Relaxed structures: ZnSnP2

In ZnSnP2, one Sn atom in 10 was replaced by Ge or Pb. All runs used one cell of 40 atoms, in which the atoms and the lattice relaxed.

ZnSnP2 (I-42d), relaxed in r2SCAN+rVV10 (our DFT code):
{"group": "I-42d", "cell": {"a": 5.63, "c": 11.288}, "sites": [["P", "8d", 0.2276, 0.75, 0.125], ["Sn", "4b", 0, 0, 0.5], ["Zn", "4a", 0, 0, 0]]}

ZnSnP2 (I-42d), relaxed in HSE12s+SOC (our DFT code):
{"group": "I-42d", "cell": {"a": 5.671, "c": 11.339}, "sites": [["P", "8d", 0.234, 0.75, 0.125], ["Sn", "4b", 0, 0, 0.5], ["Zn", "4a", 0, 0, 0]]}

ZnSnP2 (I-42d), relaxed in LDA (CP2K):
{"group": "I-42d", "cell": {"a": 5.57, "c": 11.165}, "sites": [["P", "8d", 0.2274, 0.75, 0.125], ["Sn", "4b", 0, 0, 0.5], ["Zn", "4a", 0, 0, 0]]}

Ge substituting for Sn in ZnSnP2 (I-42d), 1 in 10, relaxed in HSE06 (our DFT code):
{"group": "I-4", "cell": {"a": 12.63, "c": 11.291}, "sites": [["Ge", "2c", 0, 0.5, 0.25], ["P", "8g", 0.0423, 0.146, 0.126], ["P", "8g", 0.0436, 0.6486, 0.3665], ["P", "8g", 0.0539, 0.6425, 0.8756], ["P", "8g", 0.059, 0.1545, 0.6232], ["P", "8g", 0.2453, 0.7479, 0.1234], ["Sn", "2b", 0, 0, 0.5], ["Sn", "8g", 0.0983, 0.8, 0.7496], ["Sn", "8g", 0.0984, 0.3019, 0.0034], ["Zn", "2a", 0, 0, 0], ["Zn", "2d", 0, 0.5, 0.75], ["Zn", "8g", 0.0993, 0.3015, 0.4963], ["Zn", "8g", 0.1008, 0.7977, 0.2496]]}

Ge substituting for Sn in ZnSnP2 (I-42d), 1 in 10, relaxed in PBEsol (our DFT code):
{"group": "I-4", "cell": {"a": 12.523, "c": 11.23}, "sites": [["Ge", "2c", 0, 0.5, 0.25], ["P", "8g", 0.0394, 0.1446, 0.126], ["P", "8g", 0.0424, 0.651, 0.3664], ["P", "8g", 0.0553, 0.6399, 0.8756], ["P", "8g", 0.0618, 0.1559, 0.623], ["P", "8g", 0.2427, 0.7465, 0.1235], ["Sn", "2b", 0, 0, 0.5], ["Sn", "8g", 0.0982, 0.8001, 0.7496], ["Sn", "8g", 0.0984, 0.3019, 0.0034], ["Zn", "2a", 0, 0, 0], ["Zn", "2d", 0, 0.5, 0.75], ["Zn", "8g", 0.0991, 0.3017, 0.4962], ["Zn", "8g", 0.101, 0.7975, 0.25]]}

Ge substituting for Sn in ZnSnP2 (I-42d), 1 in 10, relaxed in r2SCAN (our DFT code):
{"group": "I-4", "cell": {"a": 12.586, "c": 11.273}, "sites": [["Ge", "2c", 0, 0.5, 0.25], ["P", "8g", 0.0406, 0.1452, 0.126], ["P", "8g", 0.0428, 0.6499, 0.3664], ["P", "8g", 0.0547, 0.6409, 0.8756], ["P", "8g", 0.0607, 0.1554, 0.6231], ["P", "8g", 0.2437, 0.7471, 0.1235], ["Sn", "2b", 0, 0, 0.5], ["Sn", "8g", 0.0982, 0.8001, 0.7496], ["Sn", "8g", 0.0984, 0.3019, 0.0034], ["Zn", "2a", 0, 0, 0], ["Zn", "2d", 0, 0.5, 0.75], ["Zn", "8g", 0.0993, 0.3017, 0.4963], ["Zn", "8g", 0.1008, 0.7976, 0.2498]]}

Ge substituting for Sn in ZnSnP2 (I-42d), 1 in 10, relaxed in r2SCAN+rVV10 (our DFT code):
{"group": "I-4", "cell": {"a": 12.541, "c": 11.235}, "sites": [["Ge", "2c", 0, 0.5, 0.25], ["P", "8g", 0.0403, 0.145, 0.126], ["P", "8g", 0.0427, 0.6502, 0.3663], ["P", "8g", 0.0548, 0.6407, 0.8756], ["P", "8g", 0.0611, 0.1555, 0.623], ["P", "8g", 0.2435, 0.747, 0.1235], ["Sn", "2b", 0, 0, 0.5], ["Sn", "8g", 0.0982, 0.8001, 0.7496], ["Sn", "8g", 0.0984, 0.3019, 0.0035], ["Zn", "2a", 0, 0, 0], ["Zn", "2d", 0, 0.5, 0.75], ["Zn", "8g", 0.0992, 0.3017, 0.4962], ["Zn", "8g", 0.1009, 0.7975, 0.2499]]}

Ge substituting for Sn in ZnSnP2 (I-42d), 1 in 10, relaxed in HSE12s+SOC (our DFT code):
{"group": "I-4", "cell": {"a": 12.635, "c": 11.284}, "sites": [["Ge", "2c", 0, 0.5, 0.25], ["P", "8g", 0.043, 0.1463, 0.126], ["P", "8g", 0.044, 0.648, 0.3665], ["P", "8g", 0.0536, 0.6431, 0.8757], ["P", "8g", 0.0584, 0.1542, 0.6232], ["P", "8g", 0.246, 0.7482, 0.1233], ["Sn", "2b", 0, 0, 0.5], ["Sn", "8g", 0.0984, 0.3019, 0.0034], ["Sn", "8g", 0.0984, 0.7999, 0.7496], ["Zn", "2a", 0, 0, 0], ["Zn", "2d", 0, 0.5, 0.75], ["Zn", "8g", 0.0994, 0.3015, 0.4963], ["Zn", "8g", 0.1008, 0.7977, 0.2496]]}

Ge substituting for Sn in ZnSnP2 (I-42d), 1 in 10, relaxed in LDA (CP2K):
{"group": "I-4", "cell": {"a": 12.409, "c": 11.114}, "sites": [["Ge", "2c", 0, 0.5, 0.25], ["P", "8g", 0.0402, 0.1451, 0.126], ["P", "8g", 0.0428, 0.6505, 0.3667], ["P", "8g", 0.0549, 0.6406, 0.8756], ["P", "8g", 0.061, 0.1555, 0.6231], ["P", "8g", 0.2433, 0.7468, 0.1235], ["Sn", "2b", 0, 0, 0.5], ["Sn", "8g", 0.0983, 0.8001, 0.7497], ["Sn", "8g", 0.0984, 0.3018, 0.0032], ["Zn", "2a", 0, 0, 0], ["Zn", "2d", 0, 0.5, 0.75], ["Zn", "8g", 0.099, 0.3016, 0.4963], ["Zn", "8g", 0.1009, 0.7976, 0.25]]}

Pb substituting for Sn in ZnSnP2 (I-42d), 1 in 10, relaxed in HSE06 (our DFT code):
{"group": "I-4", "cell": {"a": 12.694, "c": 11.371}, "sites": [["P", "8g", 0.0432, 0.1467, 0.1246], ["P", "8g", 0.0476, 0.6611, 0.379], ["P", "8g", 0.0533, 0.6432, 0.8747], ["P", "8g", 0.0563, 0.1531, 0.6257], ["P", "8g", 0.2419, 0.7458, 0.1257], ["Pb", "2c", 0, 0.5, 0.25], ["Sn", "2b", 0, 0, 0.5], ["Sn", "8g", 0.1007, 0.8001, 0.7501], ["Sn", "8g", 0.1008, 0.2992, 0.9986], ["Zn", "2a", 0, 0, 0], ["Zn", "2d", 0, 0.5, 0.75], ["Zn", "8g", 0.0996, 0.8007, 0.2501], ["Zn", "8g", 0.1004, 0.2996, 0.5015]]}

Pb substituting for Sn in ZnSnP2 (I-42d), 1 in 10, relaxed in PBEsol (our DFT code):
{"group": "I-4", "cell": {"a": 12.589, "c": 11.307}, "sites": [["P", "8g", 0.0406, 0.1454, 0.1245], ["P", "8g", 0.0463, 0.6642, 0.3793], ["P", "8g", 0.0546, 0.6405, 0.8747], ["P", "8g", 0.059, 0.1544, 0.6258], ["P", "8g", 0.2391, 0.7444, 0.1257], ["Pb", "2c", 0, 0.5, 0.25], ["Sn", "2b", 0, 0, 0.5], ["Sn", "8g", 0.1008, 0.8, 0.7501], ["Sn", "8g", 0.1008, 0.2992, 0.9985], ["Zn", "2a", 0, 0, 0], ["Zn", "2d", 0, 0.5, 0.75], ["Zn", "8g", 0.0995, 0.8007, 0.25], ["Zn", "8g", 0.1005, 0.2995, 0.5017]]}

Pb substituting for Sn in ZnSnP2 (I-42d), 1 in 10, relaxed in r2SCAN (our DFT code):
{"group": "I-4", "cell": {"a": 12.654, "c": 11.353}, "sites": [["P", "8g", 0.0416, 0.1459, 0.1246], ["P", "8g", 0.0469, 0.6632, 0.3794], ["P", "8g", 0.0541, 0.6415, 0.8747], ["P", "8g", 0.0579, 0.1539, 0.6258], ["P", "8g", 0.2402, 0.7449, 0.1257], ["Pb", "2c", 0, 0.5, 0.25], ["Sn", "2b", 0, 0, 0.5], ["Sn", "8g", 0.1008, 0.8001, 0.7502], ["Sn", "8g", 0.1008, 0.2992, 0.9985], ["Zn", "2a", 0, 0, 0], ["Zn", "2d", 0, 0.5, 0.75], ["Zn", "8g", 0.0996, 0.8008, 0.2501], ["Zn", "8g", 0.1004, 0.2995, 0.5016]]}

Pb substituting for Sn in ZnSnP2 (I-42d), 1 in 10, relaxed in r2SCAN+rVV10 (our DFT code):
{"group": "I-4", "cell": {"a": 12.608, "c": 11.314}, "sites": [["P", "8g", 0.0413, 0.1458, 0.1245], ["P", "8g", 0.0468, 0.6634, 0.3794], ["P", "8g", 0.0542, 0.6413, 0.8747], ["P", "8g", 0.0582, 0.154, 0.6258], ["P", "8g", 0.2399, 0.7448, 0.1257], ["Pb", "2c", 0, 0.5, 0.25], ["Sn", "2b", 0, 0, 0.5], ["Sn", "8g", 0.1008, 0.8001, 0.7502], ["Sn", "8g", 0.1008, 0.2992, 0.9985], ["Zn", "2a", 0, 0, 0], ["Zn", "2d", 0, 0.5, 0.75], ["Zn", "8g", 0.0995, 0.8007, 0.25], ["Zn", "8g", 0.1004, 0.2995, 0.5017]]}

Pb substituting for Sn in ZnSnP2 (I-42d), 1 in 10, relaxed in HSE12s+SOC (our DFT code):
{"group": "I-4", "cell": {"a": 12.696, "c": 11.363}, "sites": [["P", "8g", 0.0438, 0.147, 0.1246], ["P", "8g", 0.0478, 0.6601, 0.3787], ["P", "8g", 0.053, 0.6438, 0.8747], ["P", "8g", 0.0558, 0.1528, 0.6256], ["P", "8g", 0.2427, 0.7462, 0.1256], ["Pb", "2c", 0, 0.5, 0.25], ["Sn", "2b", 0, 0, 0.5], ["Sn", "8g", 0.1006, 0.8001, 0.7501], ["Sn", "8g", 0.1007, 0.2993, 0.9987], ["Zn", "2a", 0, 0, 0], ["Zn", "2d", 0, 0.5, 0.75], ["Zn", "8g", 0.0997, 0.8006, 0.2501], ["Zn", "8g", 0.1004, 0.2996, 0.5014]]}

Pb substituting for Sn in ZnSnP2 (I-42d), 1 in 10, relaxed in LDA (CP2K):
{"group": "I-4", "cell": {"a": 12.469, "c": 11.185}, "sites": [["P", "8g", 0.0412, 0.1457, 0.1246], ["P", "8g", 0.0464, 0.6625, 0.3784], ["P", "8g", 0.0543, 0.6411, 0.8747], ["P", "8g", 0.0585, 0.1542, 0.6256], ["P", "8g", 0.2401, 0.7449, 0.1256], ["Pb", "2c", 0, 0.5, 0.25], ["Sn", "2b", 0, 0, 0.5], ["Sn", "8g", 0.1006, 0.8, 0.7501], ["Sn", "8g", 0.1007, 0.2994, 0.9989], ["Zn", "2a", 0, 0, 0], ["Zn", "2d", 0, 0.5, 0.75], ["Zn", "8g", 0.0996, 0.8006, 0.25], ["Zn", "8g", 0.1004, 0.2996, 0.5013]]}
